Relaxed structures: Pb4H6Cl10Si4

Hydrostatic pressure was applied to Pb4H6Cl10Si4. The atoms and the lattice relaxed at each pressure.

Pb4H6Cl10Si4 (P-1), at 1.5 GPa, relaxed in HSE06+D3 (VASP):
{"group": "P-1", "cell": {"a": 6.457, "b": 9.398, "c": 9.657, "alpha": 89.93, "beta": 70.84, "gamma": 87.53}, "sites": [["Cl", "2i", 0.0582, 0.6091, 0.1303], ["Cl", "2i", 0.1273, 0.9501, 0.2795], ["Cl", "2i", 0.1912, 0.8834, 0.8799], ["Cl", "2i", 0.3231, 0.2069, 0.0507], ["Cl", "2i", 0.4517, 0.5017, 0.7976], ["H", "2i", 0.0074, 0.6471, 0.4518], ["H", "2i", 0.334, 0.1739, 0.4022], ["H", "2i", 0.417, 0.0684, 0.6587], ["Pb", "2i", 0.1493, 0.6764, 0.576], ["Pb", "2i", 0.4198, 0.2178, 0.5504], ["Si", "2i", 0.0498, 0.145, 0.2098], ["Si", "2i", 0.2195, 0.4418, 0.7055]]}

Pb4H6Cl10Si4 (P-1), at 1.5 GPa, relaxed in rVV10 (our DFT code):
{"group": "P-1", "cell": {"a": 6.394, "b": 9.322, "c": 9.432, "alpha": 89.22, "beta": 71.09, "gamma": 88.91}, "sites": [["Cl", "2i", 0.0695, 0.8754, 0.1133], ["Cl", "2i", 0.2031, 0.5951, 0.8795], ["Cl", "2i", 0.2438, 0.5096, 0.2181], ["Cl", "2i", 0.3797, 0.2131, 0.9714], ["Cl", "2i", 0.4077, 0.9408, 0.7387], ["H", "2i", 0.0597, 0.0405, 0.3336], ["H", "2i", 0.2684, 0.8414, 0.3963], ["H", "2i", 0.4313, 0.6373, 0.5513], ["Pb", "2i", 0.05, 0.7987, 0.5667], ["Pb", "2i", 0.2889, 0.3097, 0.5555], ["Si", "2i", 0.0949, 0.5498, 0.7001], ["Si", "2i", 0.2719, 0.1484, 0.7981]]}

Pb4H6Cl10Si4 (P-1), at 3 GPa, relaxed in HSE06+D3 (VASP):
{"group": "P-1", "cell": {"a": 6.27, "b": 9.207, "c": 9.333, "alpha": 88.71, "beta": 70.99, "gamma": 88.26}, "sites": [["Cl", "2i", 0.0726, 0.8824, 0.1186], ["Cl", "2i", 0.193, 0.6069, 0.8787], ["Cl", "2i", 0.2508, 0.5071, 0.2118], ["Cl", "2i", 0.3764, 0.2075, 0.9665], ["Cl", "2i", 0.4131, 0.9445, 0.7283], ["H", "2i", 0.0666, 0.0584, 0.3363], ["H", "2i", 0.2728, 0.8326, 0.3971], ["H", "2i", 0.4447, 0.6449, 0.5565], ["Pb", "2i", 0.0327, 0.7907, 0.5503], ["Pb", "2i", 0.2872, 0.3218, 0.573], ["Si", "2i", 0.0817, 0.5588, 0.7033], ["Si", "2i", 0.2672, 0.1442, 0.7963]]}

Pb4H6Cl10Si4 (P-1), at 3 GPa, relaxed in rVV10 (our DFT code):
{"group": "P-1", "cell": {"a": 6.245, "b": 9.147, "c": 9.203, "alpha": 89.76, "beta": 89.99, "gamma": 71.45}, "sites": [["Cl", "2i", 0.0741, 0.1101, 0.8727], ["Cl", "2i", 0.2108, 0.8833, 0.5908], ["Cl", "2i", 0.244, 0.2274, 0.5177], ["Cl", "2i", 0.3764, 0.9876, 0.2163], ["Cl", "2i", 0.4103, 0.7424, 0.9416], ["H", "2i", 0.0584, 0.3301, 0.0296], ["H", "2i", 0.2728, 0.3962, 0.8427], ["H", "2i", 0.4153, 0.5556, 0.6311], ["Pb", "2i", 0.0487, 0.5729, 0.8058], ["Pb", "2i", 0.2985, 0.5505, 0.3085], ["Si", "2i", 0.1026, 0.6954, 0.5504], ["Si", "2i", 0.2753, 0.8034, 0.1521]]}

Pb4H6Cl10Si4 (P-1), at 4.5 GPa, relaxed in HSE06+D3 (VASP):
{"group": "P-1", "cell": {"a": 6.142, "b": 9.084, "c": 9.104, "alpha": 89.1, "beta": 71.18, "gamma": 88.9}, "sites": [["Cl", "2i", 0.0755, 0.8817, 0.1167], ["Cl", "2i", 0.1941, 0.6051, 0.883], ["Cl", "2i", 0.2549, 0.5121, 0.2173], ["Cl", "2i", 0.3754, 0.2095, 0.9789], ["Cl", "2i", 0.4169, 0.9413, 0.7311], ["H", "2i", 0.0609, 0.0514, 0.3331], ["H", "2i", 0.2795, 0.8342, 0.3931], ["H", "2i", 0.4351, 0.643, 0.5622], ["Pb", "2i", 0.0339, 0.7956, 0.55], ["Pb", "2i", 0.2936, 0.3217, 0.5721], ["Si", "2i", 0.0835, 0.5601, 0.7011], ["Si", "2i", 0.2719, 0.1444, 0.801]]}

Pb4H6Cl10Si4 (P-1), at 4.5 GPa, relaxed in rVV10 (our DFT code):
{"group": "P-1", "cell": {"a": 6.139, "b": 8.974, "c": 9.1, "alpha": 89.96, "beta": 89.43, "gamma": 71.6}, "sites": [["Cl", "2i", 0.0799, 0.108, 0.1286], ["Cl", "2i", 0.214, 0.8855, 0.4119], ["Cl", "2i", 0.2465, 0.233, 0.4767], ["Cl", "2i", 0.3719, 0.9973, 0.7806], ["Cl", "2i", 0.4131, 0.7442, 0.0578], ["H", "2i", 0.056, 0.3304, 0.9792], ["H", "2i", 0.2783, 0.3962, 0.1578], ["H", "2i", 0.4064, 0.5574, 0.373], ["Pb", "2i", 0.0493, 0.5771, 0.1894], ["Pb", "2i", 0.3033, 0.5476, 0.6932], ["Si", "2i", 0.1056, 0.6926, 0.4496], ["Si", "2i", 0.2755, 0.807, 0.8456]]}
